Relaxed structures: Ge5C3

The amount of P in Ge5C3 was varied, by putting it in place of one C atom (site 2 of 2) in cells of 32 and 16 atoms. In each cell the atoms and the lattice relaxed.

Ge5C3 (Pmm2), relaxed in PBEsol (GPAW):
{"group": "Pmm2", "cell": {"a": 3.343, "b": 6.987, "c": 4.855}, "sites": [["C", "1d", 0.5, 0.5, 0.4951], ["C", "2g", 0, 0.2739, 0.9964], ["Ge", "1a", 0, 0, 0.8322], ["Ge", "1b", 0, 0.5, 0.7304], ["Ge", "1c", 0.5, 0, 0.4913], ["Ge", "2h", 0.5, 0.2843, 0.2291]]}

P substituting for C (site 2 of 2) in Ge5C3 (Pmm2), 8.33% P, relaxed in PBEsol (GPAW):
{"group": "Fmm2", "cell": {"a": 13.756, "b": 14.021, "c": 9.791}, "sites": [["C", "4a", 0, 0, 0.1224], ["C", "8d", 0.2468, 0, 0.1233], ["C", "16e", 0.1271, 0.1153, 0.3688], ["C", "16e", 0.1274, 0.1149, 0.879], ["Ge", "8b", 0.25, 0.25, 0.1225], ["Ge", "8c", 0, 0.1083, 0.9902], ["Ge", "8c", 0, 0.1226, 0.4706], ["Ge", "8c", 0, 0.2481, 0.1255], ["Ge", "8d", 0.1235, 0, 0.2388], ["Ge", "8d", 0.1411, 0, 0.7562], ["Ge", "16e", 0.1268, 0.2479, 0.7852], ["Ge", "16e", 0.2483, 0.1093, 0.4917], ["P", "4a", 0, 0, 0.6246]]}

P substituting for C (site 2 of 2) in Ge5C3 (Pmm2), 16.7% P, relaxed in PBEsol (GPAW):
16
Lattice="-3.5159 0 -4.9432 3.5159 0 -4.9432 0 -7.0631 0" pbc="T T T"
P 1.758 -3.532 -7.397
Ge 1.758 0 -7.381
Ge -0.199 -3.532 -6.129
Ge -0.005 0 -5.863
C -0.003 -5.182 -4.951
C -0.003 -1.881 -4.951
Ge -1.758 -5.266 -3.941
Ge -1.758 -1.798 -3.941
Ge 1.758 -5.07 -3.825
Ge 1.758 -1.993 -3.825
C 1.758 -3.532 -2.495
Ge 1.758 0 -2.5
Ge 0.199 -3.532 -1.186
Ge 0.005 0 -0.92
C 0.003 -5.182 -0.008
C 0.003 -1.881 -0.008
